Relaxed structures: In7AlN8

One point defect at a time was put into In7AlN8: N vacancy (next to 1 Al); Al interstitial; H interstitial. The perfect cell has 32 atoms. Its lattice was held, and the atoms relaxed.

In7AlN8 (P-42m), relaxed in PBE (VASP):
{"group": "P-42m", "cell": {"a": 4.966, "c": 9.928}, "sites": [["Al", "1a", 0, 0, 0], ["In", "1b", 0.5, 0.5, 0.5], ["In", "1c", 0, 0, 0.5], ["In", "1d", 0.5, 0.5, 0], ["In", "4m", 0, 0.5, 0.24], ["N", "4n", 0.2276, 0.2276, 0.1098], ["N", "4n", 0.2516, 0.2516, 0.6299]]}

A neutral N vacancy (next to 1 Al) in In7AlN8 (P-42m), 32-atom cell, relaxed in PBE (VASP):
31
Lattice="-4.9658 4.9658 0 -4.9658 -4.9658 0 4.9658 0 9.9275" pbc="T T T"
Al -0.003 0.003 0.015
In -2.486 2.486 0.026
In -2.57 -2.396 0.135
N -6.108 1.142 1.105
N -1.131 1.131 1.102
N -3.837 3.837 1.09
In -4.873 -2.506 2.375
In -2.46 -0.093 2.375
In -7.436 -0.029 2.394
In -4.937 2.471 2.394
N -6.161 -1.28 3.63
N -3.686 1.195 3.63
N -3.686 -3.753 3.699
N -1.212 -1.28 3.699
In -4.96 -0.006 4.95
In -2.453 2.453 4.925
In -2.471 -2.495 4.985
In 0.016 -0.016 4.983
N 1.28 -1.28 6.235
N -1.234 -3.731 6.266
N -3.719 -1.246 6.262
N -1.241 1.241 6.259
In 0.017 -2.484 7.533
In -2.524 0.034 7.532
In 2.484 -0.017 7.533
In -0.034 2.524 7.532
N -1.14 -1.131 8.831
N 1.131 1.14 8.831
N -3.836 1.163 8.885
N -1.163 3.836 8.885
Al -0.218 0.218 9.726

A neutral Al interstitial in In7AlN8 (P-42m), 32-atom cell, relaxed in PBE (VASP):
33
Lattice="-4.9658 4.9658 0 -4.9658 -4.9658 0 4.9658 0 9.9275" pbc="T T T"
In -7.414 2.449 0.079
N -1.087 1.087 0.918
N -3.811 3.81 0.918
N -3.936 -1.03 1.179
N -5.928 0.962 1.179
In -4.923 -2.738 2.325
In -7.635 -0.025 2.325
In -2.228 -0.043 2.325
In -4.94 2.669 2.325
Al -4.932 -0.034 2.439
N -6.041 -1.144 3.511
N -3.822 1.075 3.511
N -3.697 -3.765 3.725
N -1.2 -1.269 3.725
In -2.449 2.449 4.795
In -2.449 -2.517 4.965
In 0.034 -0.034 5.017
In -4.932 -0.034 5.19
N 1.327 -1.327 6.166
N -1.259 1.259 6.166
N -1.247 -3.719 6.297
N -3.65 -1.315 6.297
In 0.08 -2.501 7.502
In 2.501 -0.08 7.502
In -2.432 0.011 7.502
In -0.011 2.432 7.502
N -1.086 -1.155 8.757
N -3.767 1.131 8.811
N 1.155 1.086 8.757
N -1.131 3.767 8.811
In -2.449 -2.517 9.805
Al -4.932 -0.034 9.778
Al 0.034 -0.034 9.756

A neutral H interstitial in In7AlN8 (P-42m), 32-atom cell, relaxed in PBE (VASP):
33
Lattice="-4.9658 4.9658 0 -4.9658 -4.9658 0 4.9658 0 9.9275" pbc="T T T"
Al -4.923 -4.922 0.027
In -7.442 -2.437 0.02
H -4.446 -1.93 0.384
N -3.961 -1.227 0.987
N -6.05 1.157 1.137
N -1.125 1.153 1.112
N -3.813 3.878 1.113
In -7.432 0.032 2.41
In -2.411 0.022 2.443
In -4.913 2.515 2.414
In -5.013 -2.517 2.548
N -3.688 -3.712 3.725
N -1.223 -1.253 3.693
N -6.231 -1.211 3.722
N -3.696 1.232 3.668
In -2.459 -2.463 5
In -4.959 0.027 4.994
In 0.017 0.007 5.012
In -2.487 2.493 4.998
N -1.228 -3.689 6.286
N -3.69 -1.209 6.262
N 1.269 -1.232 6.286
N -1.232 1.278 6.276
In 0.035 2.525 7.526
In 0.013 -2.451 7.559
In -2.48 0.038 7.552
In 2.498 0.032 7.56
N -1.072 3.9 8.843
N -1.123 -1.085 8.854
N -3.798 1.199 8.891
N 1.147 1.178 8.853
Al -0.03 0.104 9.891
In -2.308 2.474 9.884
